Relaxed structures: TaN

Biaxial strain was applied to TaN in the (10-10) plane. Positive strain is tensile. The atoms and the rest of the lattice relaxed, so that the only stress is the imposed one.

TaN (P-62m), -1.5% biaxial strain in the (10-10) plane, relaxed in r2SCAN (VASP):
{"group": "Amm2", "cell": {"a": 2.869, "b": 9.121, "c": 5.132}, "sites": [["N", "2a", 0, 0, 0.6065], ["N", "4d", 0, 0.1961, 0.1952], ["Ta", "2a", 0, 0, 0.0018], ["Ta", "4e", 0.5, 0.1662, 0.5007]]}

TaN (P-62m), -1.5% biaxial strain in the (10-10) plane, relaxed in PBE (VASP):
{"group": "Amm2", "cell": {"a": 2.88, "b": 9.158, "c": 5.152}, "sites": [["N", "2a", 0, 0, 0.6062], ["N", "4d", 0, 0.1962, 0.1953], ["Ta", "2a", 0, 0, 0.0018], ["Ta", "4e", 0.5, 0.1662, 0.5007]]}

TaN (P-62m), -1.5% biaxial strain in the (10-10) plane, relaxed in PBEsol (SIESTA):
{"group": "Amm2", "cell": {"a": 2.851, "b": 9.07, "c": 5.103}, "sites": [["N", "2a", 0, 0, 0.6054], ["N", "4d", 0, 0.1966, 0.1955], ["Ta", "2a", 0, 0, 0.0019], ["Ta", "4e", 0.5, 0.1661, 0.5008]]}

TaN (P-62m), -0.75% biaxial strain in the (10-10) plane, relaxed in r2SCAN (VASP):
{"group": "Amm2", "cell": {"a": 2.891, "b": 9.071, "c": 5.171}, "sites": [["N", "2a", 0, 0, 0.6072], ["N", "4d", 0, 0.1961, 0.1956], ["Ta", "2a", 0, 0, 0.0009], ["Ta", "4e", 0.5, 0.1664, 0.5003]]}

TaN (P-62m), -0.75% biaxial strain in the (10-10) plane, relaxed in PBE (VASP):
{"group": "Amm2", "cell": {"a": 2.902, "b": 9.107, "c": 5.191}, "sites": [["N", "2a", 0, 0, 0.6069], ["N", "4d", 0, 0.1963, 0.1958], ["Ta", "2a", 0, 0, 0.0009], ["Ta", "4e", 0.5, 0.1664, 0.5003]]}

TaN (P-62m), -0.75% biaxial strain in the (10-10) plane, relaxed in PBEsol (SIESTA):
{"group": "Amm2", "cell": {"a": 2.873, "b": 9.021, "c": 5.142}, "sites": [["N", "2a", 0, 0, 0.6061], ["N", "4d", 0, 0.1967, 0.1961], ["Ta", "2a", 0, 0, 0.001], ["Ta", "4e", 0.5, 0.1664, 0.5003]]}

TaN (P-62m), +0.75% biaxial strain in the (10-10) plane, relaxed in r2SCAN (VASP):
{"group": "Amm2", "cell": {"a": 2.935, "b": 8.978, "c": 5.249}, "sites": [["N", "2a", 0, 0, 0.6085], ["N", "4d", 0, 0.196, 0.1964], ["Ta", "2a", 0, 0, 0.9991], ["Ta", "4e", 0.5, 0.1669, 0.4997]]}

TaN (P-62m), +0.75% biaxial strain in the (10-10) plane, relaxed in PBE (VASP):
{"group": "Amm2", "cell": {"a": 2.946, "b": 9.013, "c": 5.27}, "sites": [["N", "2a", 0, 0, 0.6082], ["N", "4d", 0, 0.1961, 0.1966], ["Ta", "2a", 0, 0, 0.9991], ["Ta", "4e", 0.5, 0.1669, 0.4997]]}

TaN (P-62m), +0.75% biaxial strain in the (10-10) plane, relaxed in PBEsol (SIESTA):
{"group": "Amm2", "cell": {"a": 2.916, "b": 8.927, "c": 5.22}, "sites": [["N", "2a", 0, 0, 0.6073], ["N", "4d", 0, 0.1966, 0.1971], ["Ta", "2a", 0, 0, 0.9991], ["Ta", "4e", 0.5, 0.1669, 0.4997]]}

TaN (P-62m), +1.5% biaxial strain in the (10-10) plane, relaxed in r2SCAN (VASP):
{"group": "Amm2", "cell": {"a": 2.957, "b": 8.934, "c": 5.288}, "sites": [["N", "2a", 0, 0, 0.6091], ["N", "4d", 0, 0.1958, 0.1968], ["Ta", "2a", 0, 0, 0.9983], ["Ta", "4e", 0.5, 0.1671, 0.4996]]}

TaN (P-62m), +1.5% biaxial strain in the (10-10) plane, relaxed in PBE (VASP):
{"group": "Amm2", "cell": {"a": 2.968, "b": 8.969, "c": 5.309}, "sites": [["N", "2a", 0, 0, 0.6087], ["N", "4d", 0, 0.196, 0.1969], ["Ta", "2a", 0, 0, 0.9983], ["Ta", "4e", 0.5, 0.1671, 0.4996]]}

TaN (P-62m), +1.5% biaxial strain in the (10-10) plane, relaxed in PBEsol (SIESTA):
{"group": "Amm2", "cell": {"a": 2.938, "b": 8.882, "c": 5.258}, "sites": [["N", "2a", 0, 0, 0.6078], ["N", "4d", 0, 0.1965, 0.1974], ["Ta", "2a", 0, 0, 0.9982], ["Ta", "4e", 0.5, 0.1671, 0.4995]]}

TaN (P-62m), +1.5% biaxial strain in the (10-10) plane, other dimensions held, relaxed in r2SCAN (VASP):
{"group": "Amm2", "cell": {"a": 2.957, "b": 9.024, "c": 5.288}, "sites": [["N", "2a", 0, 0, 0.6094], ["N", "4d", 0, 0.1955, 0.1961], ["Ta", "2a", 0, 0, 0.999], ["Ta", "4e", 0.5, 0.1669, 0.4998]]}

TaN (P-62m), +1.5% biaxial strain in the (10-10) plane, other dimensions held, relaxed in PBE (VASP):
{"group": "Amm2", "cell": {"a": 2.968, "b": 9.059, "c": 5.309}, "sites": [["N", "2a", 0, 0, 0.6091], ["N", "4d", 0, 0.1957, 0.1962], ["Ta", "2a", 0, 0, 0.999], ["Ta", "4e", 0.5, 0.1669, 0.4997]]}

TaN (P-62m), +1.5% biaxial strain in the (10-10) plane, other dimensions held, relaxed in PBEsol (SIESTA):
{"group": "Amm2", "cell": {"a": 2.938, "b": 8.973, "c": 5.258}, "sites": [["N", "2a", 0, 0, 0.6082], ["N", "4d", 0, 0.1961, 0.1967], ["Ta", "2a", 0, 0, 0.999], ["Ta", "4e", 0.5, 0.1669, 0.4997]]}
